LiNi6In3Sb3 (P-6m2)

LiNi6In3Sb3 was modelled from LiCo6In3Sb3 (P-6m2; itself made from LiCo6Ge6 by substitution) by replacing Co by Ni.

Method
The geometry is from PBEsol (VASP, 520 eV cutoff) under symmetry constraints. Values from the machine-learned potential SevenNet-0 follow a separate relaxation.

Computing times, on virtual CPUs of a shared server
Method | k-points | One run
PBEsol (VASP) | 7×7×4 | 2.4 min on 4 CPUs
r2SCAN (VASP) | 7×7×4 | 4.9 min on 12 CPUs
SevenNet-0 | n/a | under 1 s on 1 CPU
One run is the wall time to compute the 13-atom cell from scratch, at fixed geometry with those k-points, plus any analysis of its bands, orbitals and charges, which differs between methods.

The density of states is a broadened average over interpolated bands, and can be 20% or more from the value at the Fermi level itself. The properties listed below are for a state with no moment on Ni.

Structure
The crystal is hexagonal (P-6m2). Its primitive cell in POSCAR format:
LiNi6In3Sb3
1.0
5.3441 0 0
-2.6721 4.6281 0
0 0 8.3481
Li Ni In Sb
1 6 3 3
Direct
0 0 0
0.501 0.499 0.2507
0.998 0.499 0.2507
0.501 0.002 0.7493
0.501 0.499 0.7493
0.998 0.499 0.7493
0.501 0.002 0.2507
0 0 0.3229
0 0 0.6771
0.3333 0.6667 0
0.6667 0.3333 0
0.3333 0.6667 0.5
0.6667 0.3333 0.5

Properties
Property | PBEsol | SevenNet-0
Formation energy (eV/atom) | −0.209 | −0.231
Volume per atom (Å³) | 15.88 | 16.61
Density of states within 0.4 eV of E_F (states/eV per atom) | 0.50 | n/a

It has no band gap in PBEsol, and the states at the Fermi level are mainly Ni d.

Stability
At 0 K, SevenNet-0 finds it unstable, with imaginary vibration at the zone centre (down to 72i cm⁻¹).